Relaxed structures: HfPtSi2

Biaxial strain was applied to HfPtSi2 in the (010) plane. Positive strain is tensile. Indices refer to the conventional cell of the ordered crystal (Pmc21). The atoms and the rest of the lattice relaxed, so that the only stress is the imposed one.

HfPtSi2 (Pmc21), relaxed in r2SCAN (VASP):
{"group": "Pmc2_1", "cell": {"a": 3.272, "b": 6.69, "c": 6.037}, "sites": [["Hf", "2b", 0.5, 0.4391, 0.4965], ["Pt", "2a", 0, 0.0681, 0.5068], ["Si", "2a", 0, 0.2755, 0.1665], ["Si", "2b", 0.5, 0.1689, 0.8302]]}

HfPtSi2 (Pmc21), relaxed in LDA (SIESTA) (doubtful: it relaxed to a cell whose proportions differ from the given one's by over 8%):
{"group": "Pmc2_1", "cell": {"a": 3.049, "b": 6.775, "c": 6.089}, "sites": [["Hf", "2b", 0.5, 0.4458, 0.4954], ["Pt", "2a", 0, 0.0716, 0.5083], ["Si", "2a", 0, 0.2688, 0.1704], ["Si", "2b", 0.5, 0.1778, 0.826]]}

HfPtSi2 (Pmc21), -1.2% biaxial strain in the (010) plane, relaxed in r2SCAN (VASP):
{"group": "Pmc2_1", "cell": {"a": 3.236, "b": 6.762, "c": 5.965}, "sites": [["Hf", "2b", 0.5, 0.4413, 0.4966], ["Pt", "2a", 0, 0.0685, 0.507], ["Si", "2a", 0, 0.2738, 0.166], ["Si", "2b", 0.5, 0.1706, 0.8304]]}

HfPtSi2 (Pmc21), -1.2% biaxial strain in the (010) plane, relaxed in PBE (VASP):
{"group": "Pmc2_1", "cell": {"a": 3.12, "b": 6.901, "c": 6.082}, "sites": [["Hf", "2b", 0.5, 0.446, 0.4964], ["Pt", "2a", 0, 0.0696, 0.5074], ["Si", "2a", 0, 0.2684, 0.1696], ["Si", "2b", 0.5, 0.1759, 0.8266]]}

HfPtSi2 (Pmc21), -1.2% biaxial strain in the (010) plane, relaxed in LDA (SIESTA) (doubtful: it relaxed to a cell whose proportions differ from the given one's by over 8%):
{"group": "Pmc2_1", "cell": {"a": 3.012, "b": 6.848, "c": 6.016}, "sites": [["Hf", "2b", 0.5, 0.4475, 0.4956], ["Pt", "2a", 0, 0.0717, 0.5079], ["Si", "2a", 0, 0.2677, 0.17], ["Si", "2b", 0.5, 0.1798, 0.8265]]}

HfPtSi2 (Pmc21), -2.4% biaxial strain in the (010) plane, relaxed in r2SCAN (VASP):
{"group": "Pmc2_1", "cell": {"a": 3.197, "b": 6.848, "c": 5.892}, "sites": [["Hf", "2b", 0.5, 0.4444, 0.4969], ["Pt", "2a", 0, 0.0687, 0.507], ["Si", "2a", 0, 0.2717, 0.1661], ["Si", "2b", 0.5, 0.1725, 0.83]]}

HfPtSi2 (Pmc21), -2.4% biaxial strain in the (010) plane, relaxed in PBE (VASP):
{"group": "Pmc2_1", "cell": {"a": 3.082, "b": 6.979, "c": 6.008}, "sites": [["Hf", "2b", 0.5, 0.4483, 0.4964], ["Pt", "2a", 0, 0.0699, 0.5073], ["Si", "2a", 0, 0.267, 0.1693], ["Si", "2b", 0.5, 0.1779, 0.827]]}

HfPtSi2 (Pmc21), -2.4% biaxial strain in the (010) plane, relaxed in LDA (SIESTA) (doubtful: it relaxed to a cell whose proportions differ from the given one's by over 8%):
{"group": "Pmc2_1", "cell": {"a": 2.976, "b": 6.924, "c": 5.943}, "sites": [["Hf", "2b", 0.5, 0.4494, 0.4957], ["Pt", "2a", 0, 0.0717, 0.5075], ["Si", "2a", 0, 0.2667, 0.1698], ["Si", "2b", 0.5, 0.1819, 0.8269]]}

HfPtSi2 (Pmc21), -3.6% biaxial strain in the (010) plane, relaxed in r2SCAN (VASP):
{"group": "Pmc2_1", "cell": {"a": 3.157, "b": 6.932, "c": 5.82}, "sites": [["Hf", "2b", 0.5, 0.447, 0.4971], ["Pt", "2a", 0, 0.0686, 0.5071], ["Si", "2a", 0, 0.2701, 0.1664], ["Si", "2b", 0.5, 0.1744, 0.8295]]}

HfPtSi2 (Pmc21), -3.6% biaxial strain in the (010) plane, relaxed in PBE (VASP):
{"group": "Pmc2_1", "cell": {"a": 3.044, "b": 7.06, "c": 5.934}, "sites": [["Hf", "2b", 0.5, 0.4504, 0.4964], ["Pt", "2a", 0, 0.07, 0.5071], ["Si", "2a", 0, 0.2659, 0.1693], ["Si", "2b", 0.5, 0.1798, 0.8272]]}

HfPtSi2 (Pmc21), -3.6% biaxial strain in the (010) plane, relaxed in LDA (SIESTA) (doubtful: it relaxed to a cell whose proportions differ from the given one's by over 8%):
{"group": "Pmc2_1", "cell": {"a": 2.939, "b": 7.003, "c": 5.87}, "sites": [["Hf", "2b", 0.5, 0.4512, 0.4959], ["Pt", "2a", 0, 0.0714, 0.507], ["Si", "2a", 0, 0.266, 0.17], ["Si", "2b", 0.5, 0.184, 0.8271]]}

HfPtSi2 (Pmc21), -3.6% biaxial strain in the (010) plane, other dimensions held, relaxed in r2SCAN (VASP):
{"group": "Pmc2_1", "cell": {"a": 3.157, "b": 6.687, "c": 5.82}, "sites": [["Hf", "2b", 0.5, 0.4433, 0.4953], ["Pt", "2a", 0, 0.0711, 0.5086], ["Si", "2a", 0, 0.2726, 0.1637], ["Si", "2b", 0.5, 0.1739, 0.8323]]}

HfPtSi2 (Pmc21), -3.6% biaxial strain in the (010) plane, other dimensions held, relaxed in PBE (VASP):
{"group": "Pmc2_1", "cell": {"a": 3.044, "b": 6.825, "c": 5.934}, "sites": [["Hf", "2b", 0.5, 0.4472, 0.4952], ["Pt", "2a", 0, 0.0716, 0.5085], ["Si", "2a", 0, 0.2676, 0.1674], ["Si", "2b", 0.5, 0.1793, 0.8289]]}

HfPtSi2 (Pmc21), -3.6% biaxial strain in the (010) plane, other dimensions held, relaxed in LDA (SIESTA) (doubtful: it relaxed to a cell whose proportions differ from the given one's by over 8%):
{"group": "Pmc2_1", "cell": {"a": 2.939, "b": 6.775, "c": 5.87}, "sites": [["Hf", "2b", 0.5, 0.4484, 0.4946], ["Pt", "2a", 0, 0.0727, 0.5085], ["Si", "2a", 0, 0.2671, 0.1682], ["Si", "2b", 0.5, 0.1834, 0.8286]]}
